Relaxed structures: CoSi2

The crystal structure of CoSi2 was changed from fluorite to MoSi2 type or AlB2 type. The composition was held, and the atoms and the lattice relaxed within each structure's symmetry.

CoSi2 (I4/mmm), relaxed in PBE:
{"group": "I4/mmm", "cell": {"a": 3.202, "c": 7.041}, "sites": [["Co", "2a", 0, 0, 0], ["Si", "4e", 0, 0, 0.3346]]}
